Computed properties of In3Ga3N2As4 (Pm)

In3Ga3N2As4 was built from In3Ga3P2As4 (Pm; itself made from InAs by substitution) by replacing P by N.

VASP relaxed the cell in PBEsol, with PBE PAW potentials (N, Ga_d, As, In_d), a 520 eV cutoff, Gaussian smearing of 0.1 eV. A copy was also relaxed with the machine-learned potential MACE-MPA-0.

Computing times, on virtual CPUs of a shared server
Method | k-points | One run
PBEsol (VASP) | 4×8×3 | 3.3 min on 4 CPUs
MACE-MPA-0 | n/a | under 1 s on 1 CPU
One run is the wall time to compute the 12-atom cell from scratch, at fixed geometry with those k-points, plus any analysis of its bands, orbitals and charges, which differs between methods.

Monoclinic, Pm (No. 6), with a = 6.774 Å, b = 3.859 Å, c = 9.470 Å, β = 91.2°
N 1a (0.005, 0, 0.992), 1b (0.847, 1/2, 0.678)
Ga 1b (0.120, 1/2, 0.054), 1b (0.844, 1/2, 0.471), 1a (0.329, 0, 0.389)
As 1b (0.484, 1/2, 0.005), 1a (0.683, 0, 0.364), 1b (0.139, 1/2, 0.317), 1a (0.321, 0, 0.642)
In 1a (0.714, 0, 0.090), 1a (0.977, 0, 0.761), 1b (0.537, 1/2, 0.736)

Method | Formation energy (eV/atom) | Volume per atom (Å³) | Bulk modulus (GPa)
PBEsol | −0.095 | 20.63 | n/a
MACE-MPA-0 | −0.109 | 21.43 | 66

It has no band gap in PBEsol. Local-orbital vdW-DF in the program SIESTA disagrees on the volume per atom, giving 23.30 Å³.

At 0 K, MACE-MPA-0 finds no imaginary vibration in a supercell of 48 atoms.